Relaxed structures: Ca3Ir2Ga

One point defect at a time was put into Ca3Ir2Ga: Ir vacancy; Ir interstitial. The perfect cell has 24 atoms. Its lattice was held, and the atoms relaxed.

Ca3Ir2Ga (R-3c), relaxed in r2SCAN:
{"group": "R-3c", "cell": {"a": 8.384, "c": 14.546}, "sites": [["Ca", "18e", 0, 0.3195, 0.75], ["Ga", "6b", 0, 0, 0], ["Ir", "12c", 0, 0, 0.1632]]}

Ca3Ir2Ga (R-3c), relaxed in PBEsol:
{"group": "R-3c", "cell": {"a": 8.293, "c": 14.534}, "sites": [["Ca", "18e", 0, 0.3193, 0.25], ["Ga", "6b", 0, 0, 0], ["Ir", "12c", 0, 0, 0.1633]]}

A neutral Ir vacancy in Ca3Ir2Ga (R-3c), 24-atom cell, relaxed in r2SCAN:
23
Lattice="-8.3839 0 0 -4.1919 -7.2606 0 4.1919 -2.4202 9.6974" pbc="T T T"
Ir -4.192 -2.42 0.09
Ga -4.192 -7.261 0.158
Ca -7.172 -7.168 1.104
Ca -2.622 -4.727 1.104
Ca -6.974 -2.627 1.104
Ir -8.384 -4.84 2.44
Ga -4.192 -2.42 2.514
Ca -9.918 -7.253 3.651
Ca -5.528 -4.963 3.651
Ca -1.322 -2.306 3.651
Ga -8.384 -4.84 4.836
Ir -4.192 -7.261 4.867
Ir -4.192 -2.42 4.915
Ca -7.052 -7.348 6.059
Ca -2.838 -4.74 6.059
Ca 1.506 -2.433 6.059
Ga -4.192 -7.261 7.221
Ir 0 -4.84 7.243
Ir -4.192 -2.42 7.457
Ca -1.316 -7.181 8.459
Ca -5.699 -4.81 8.459
Ca -1.369 -2.531 8.459
Ir -4.192 -7.261 9.584

A neutral Ir vacancy in Ca3Ir2Ga (R-3c), 24-atom cell, relaxed in PBEsol:
23
Lattice="-8.2934 0 0 -4.1467 -7.1823 0 4.1467 -2.3941 9.6894" pbc="T T T"
Ir -4.147 -2.394 0.087
Ga -4.147 -7.182 0.169
Ca -7.101 -7.088 1.105
Ca -2.588 -4.671 1.105
Ca -6.898 -2.605 1.105
Ir -8.293 -4.788 2.442
Ga -4.147 -2.394 2.505
Ca -9.819 -7.176 3.648
Ca -5.463 -4.915 3.648
Ca -1.305 -2.274 3.648
Ga -8.293 -4.788 4.835
Ir -4.147 -7.182 4.86
Ir -4.147 -2.394 4.903
Ca -6.979 -7.271 6.055
Ca -2.807 -4.685 6.055
Ca 1.493 -2.408 6.055
Ga -4.147 -7.182 7.212
Ir 0 -4.788 7.237
Ir -4.147 -2.394 7.449
Ca -1.3 -7.106 8.451
Ca -5.636 -4.755 8.451
Ca -1.357 -2.504 8.451
Ir -4.147 -7.182 9.578

A neutral Ir interstitial in Ca3Ir2Ga (R-3c), 24-atom cell, relaxed in r2SCAN:
25
Lattice="-8.3839 0 0 -4.1919 -7.2606 0 4.1919 -2.4202 9.6974" pbc="T T T"
Ir -8.689 -4.853 0.014
Ir -4.023 -2.749 0.075
Ca -6.976 -7.141 1.253
Ca -7.039 -2.54 1.264
Ca -2.691 -4.853 1.665
Ir -4.203 -7.311 2.367
Ga -4.187 -2.328 2.395
Ir -8.304 -4.878 2.495
Ca -5.527 -4.91 3.636
Ca -1.28 -2.336 3.606
Ca -9.88 -7.301 3.666
Ir -4.167 -2.49 4.776
Ir -4.111 -7.258 4.904
Ga -0.049 -4.779 4.876
Ca -6.995 -7.338 5.606
Ca -2.871 -4.771 6.018
Ca 1.56 -2.416 6.007
Ir 0.233 -5.132 7.196
Ga -4.575 -7.286 7.278
Ir -3.996 -2.143 7.258
Ca -1.67 -7.148 8.422
Ir -6.961 -7.267 8.484
Ca -5.518 -4.529 8.547
Ca -1.14 -2.829 8.484
Ga -8.138 -9.343 9.691

A neutral Ir interstitial in Ca3Ir2Ga (R-3c), 24-atom cell, relaxed in PBEsol:
25
Lattice="-8.2934 0 0 -4.1467 -7.1823 0 4.1467 -2.3941 9.6894" pbc="T T T"
Ir -8.62 -4.805 0.013
Ir -3.979 -2.737 0.073
Ca -6.904 -7.064 1.248
Ca -6.97 -2.518 1.255
Ca -2.666 -4.807 1.686
Ir -4.162 -7.239 2.367
Ga -4.148 -2.305 2.393
Ir -8.212 -4.832 2.489
Ca -5.467 -4.859 3.633
Ca -1.262 -2.315 3.6
Ca -9.772 -7.228 3.665
Ir -4.118 -2.468 4.776
Ir -4.058 -7.179 4.898
Ga -0.044 -4.724 4.872
Ca -6.912 -7.258 5.579
Ca -2.838 -4.717 6.017
Ca 1.551 -2.386 6.01
Ir 0.245 -5.085 7.192
Ga -4.535 -7.2 7.266
Ir -3.936 -2.101 7.252
Ca -1.667 -7.065 8.408
Ir -6.89 -7.182 8.477
Ca -5.455 -4.464 8.547
Ca -1.125 -2.803 8.478
Ga -8.052 -9.23 9.688
